Crystal record: CsNaPdH2 (I4mm)

This crystal was modelled from CsKPdH2 (I4mm) by replacing K by Na.

r2SCAN: meta-GGA DFT (our DFT code), gave the structure
HSE06: hybrid DFT (VASP), at the r2SCAN geometry
PBEsol: plane-wave DFT (our DFT code), relaxed for itself
RPA@r2SCAN: random-phase approximation (VASP), at the r2SCAN geometry

Computing times, on virtual CPUs of a shared AMD EPYC server
Method | k-points | One run
r2SCAN (our DFT code) | 6×6×6 | 23 s on 1 CPU
PBEsol (our DFT code) | 6×6×6 | 17 s on 1 CPU
mBJ (VASP) | 6×6×6 | not given
M11-L (VASP) | 6×6×6 | not given
HSE06 (VASP) | 4×4×4 | not given
HISS (our DFT code) | 4×4×4 | 36 s on 1 CPU
RPA@r2SCAN (VASP) | n/a | not given
One run is the wall time to compute the 5-atom cell from scratch, at fixed geometry with those k-points, plus any analysis of its bands, orbitals and charges, which differs between methods. The RPA's time for a cell covers about twenty starts of its program, on the primitive cell and several k-meshes, which count as one run.

The RPA's numerical error is about 5 meV per atom in a crystal with a clear gap and 15 in one without, or at times three times that, so it doesn't resolve smaller differences.

The crystal is tetragonal (I4mm). Its primitive cell in extended XYZ format, in Å:
5
Lattice="-3.9468 0 0 0 3.9468 0 1.9734 -1.9734 -7.2382" pbc="T T T"
H 0 0 -6.607
H 0 0 -3.261
Na -1.973 1.973 -3.93
Pd 0 0 -4.924
Cs 0 0 -0.23

Cs has 5 H at 2.92 to 3.03 Å.

At 0 K, r2SCAN finds it unstable, with imaginary vibration at the zone centre (down to 30i cm⁻¹).

Band gap (eV): r2SCAN gives 0.61, HSE06 gives 0.85, PBEsol gives 0.36
Formation energy (eV/atom): r2SCAN gives −0.237, PBEsol gives −0.184, RPA@r2SCAN gives −0.226
Volume per atom (Å³): r2SCAN gives 22.55, PBEsol gives 21.66
Harmonic-mean electron mass (m_e): r2SCAN gives 0.369, PBEsol gives 0.320
Harmonic-mean hole mass (m_e): r2SCAN gives 0.65, PBEsol gives 0.58
Highest TO phonon at Γ (cm⁻¹): r2SCAN gives 1754, PBEsol gives 1764

In r2SCAN the gap is indirect; the valence edge is mainly Pd d and Pd s. mBJ in the program VASP disagrees on the harmonic-mean hole mass, giving 0.92 m_e.